Computed properties of HfTi2Te5Se (Cc)

This crystal was derived from HfTi2Se6 (P-31m) by rearranging the Ti and Hf atoms into a pattern of space group P-31c, then replacing 83.3% of the Se by Te in an ordered pattern.

Structure relaxed by r2SCAN+D3(BJ) in the program VASP. Also run on that structure: the hybrid HSE06+D3(BJ) (VASP).

Computing times, on virtual CPUs of a shared Intel Xeon server
Method | k-points | One run
r2SCAN+D3(BJ) (VASP) | 6×6×3 | not given
r2SCAN+D3(BJ) (GPAW) | 6×6×3 | 41 min on 8 CPUs
HSE06+D3(BJ) (VASP) | 6×6×4 | not given
One run is the wall time to compute the 18-atom cell from scratch, at fixed geometry with those k-points, plus any analysis of its bands, orbitals and charges, which differs between methods. HSE06+D3(BJ) (VASP) takes its exact exchange from every second k-point along each axis.

HSE06+D3(BJ) tends to make a metal's bands too wide and its moments too large, so a GGA is often nearer to measurement. The density of states is a broadened average over interpolated bands, and can be 20% or more from the value at the Fermi level itself.

The crystal is monoclinic (Cc). Its primitive cell in POSCAR format:
HfTi2Te5Se
1.0
6.591 0.0068 0.008
-3.2896 5.7114 0.008
0.015 0.0261 13.1455
Ti Hf Te Se
4 2 10 2
Direct
0.3337 0.6601 0.9969
0.3267 0.6671 0.4969
0.6579 0.3342 0.9968
0.0008 0.9912 0.4968
0.6766 0.3413 0.4958
0.008 0.0099 0.9958
0.3383 0.9942 0.1296
0.3296 0.9961 0.6293
0.668 0.9905 0.3678
0.6572 0.0014 0.8678
0.9937 0.3423 0.1295
0.009 0.3271 0.6295
0.9995 0.6587 0.8675
0.6628 0.6629 0.1293
0.6609 0.6717 0.6296
0.3253 0.3328 0.3675
0.0101 0.6751 0.3868
0.3418 0.3435 0.8868

Property | Method and value
Formation energy (eV/atom) | r2SCAN+D3(BJ) gives −0.953
Volume per atom (Å³) | r2SCAN+D3(BJ) gives 27.51
Density of states within 0.4 eV of E_F (states/eV per atom) | r2SCAN+D3(BJ) gives 0.42, HSE06+D3(BJ) gives 0.27

It has no band gap in r2SCAN+D3(BJ), and the states at the Fermi level are mainly Ti d. It has none in HSE06+D3(BJ) either.

Its r2SCAN+D3(BJ) energy of mixing from HfTi2Se6 and HfTi2Te6 in the P-31c structure is +5 meV/atom.